Cubic TlRbHgTe from first principles

TlRbHgTe was derived from CsRbHgTe (F-43m) by replacing Cs by Tl.

We optimised the atoms and lattice with plane-wave HSE06 in VASP, keeping the symmetry. For comparison we relaxed it with r2SCAN (VASP), the machine-learned potential SevenNet-0+D3(BJ) and SCAN (GPAW).

Computing times, on virtual CPUs of a shared Intel Xeon server
Method | k-points | One run
HSE06 (VASP) | 3×3×3 | not given
r2SCAN (VASP) | 5×5×5 | not given
SCAN (GPAW) | 5×5×5 | 86 s on 2 CPUs
TASK (VASP) | 5×5×5 | not given
B3LYP (PySCF) | 3×3×3 | not given
HSE06+BSE (VASP) | 6×6×6 | not given
SevenNet-0+D3(BJ) | n/a | under 1 s on 1 CPU
One run is the wall time to compute the 4-atom cell from scratch, at fixed geometry with those k-points, plus any analysis of its bands, orbitals and charges, which differs between methods. Semilocal runs correct the energies, forces and stresses of HSE06 (VASP) for a coarse k-mesh, and a single run's time leaves them out. The time of a method with +BSE in its name includes its semilocal bands and screening, but not the run whose gap it borrows.

A machine-learned potential finds that this structure, once disturbed, distorts and gains at least 13 meV per atom. Spin-orbit coupling is left out of the properties listed below, though the crystal holds Hg, Te and Tl. Optical values are for the mean permittivity over polarisations, from direct transitions, broadened by 0.1 eV or more, and lack excitons, local fields and phonons. They have a k-mesh of their own (12×12×12), which can leave them a few per cent off. For HSE06 they come from its own bands, often on a coarser mesh. The onset of absorption is not the band gap. In tests on known crystals, it was typically 23% too low in PBEsol and 8% too low in r2SCAN, but 9% too high with the hybrid HSE06. The HSE06 k-mesh is coarse, which can put its gap about 0.05 eV off.

Band gap (eV): HSE06 gives 1.81, r2SCAN gives 1.58, SCAN gives 1.47
Formation energy (eV/atom): HSE06 gives −0.510, r2SCAN gives −0.568, SevenNet-0+D3(BJ) gives −0.465
Volume per atom (Å³): HSE06 gives 36.88, r2SCAN gives 36.07, SevenNet-0+D3(BJ) gives 34.61, SCAN gives 35.54
Onset of strong absorption (10 per μm), in eV: HSE06 gives 1.93, r2SCAN gives 1.75
Reflectance at 589 nm (%): HSE06 gives 37.3, r2SCAN gives 41.4
Refractive index at 589 nm: HSE06 gives 4.01, r2SCAN gives 4.16

In HSE06 the gap is direct. TASK in the program VASP disagrees on the band gap, giving 2.30 eV.

At 0 K, PBEsol in the program VASP finds almost no stiffness against one strain, though WC in the program Quantum ESPRESSO finds no imaginary vibration at the zone centre.

data_TlRbHgTe
_symmetry_space_group_name_H-M 'F-43m'
_symmetry_Int_Tables_number 216
_cell_length_a 8.387
_cell_length_b 8.387
_cell_length_c 8.387
_cell_angle_alpha 90
_cell_angle_beta 90
_cell_angle_gamma 90
loop_
_atom_site_label
_atom_site_fract_x
_atom_site_fract_y
_atom_site_fract_z
Rb1 0 0 0.5
Te1 0.25 0.25 0.75
Tl1 0 0 0
Hg1 0.25 0.25 0.25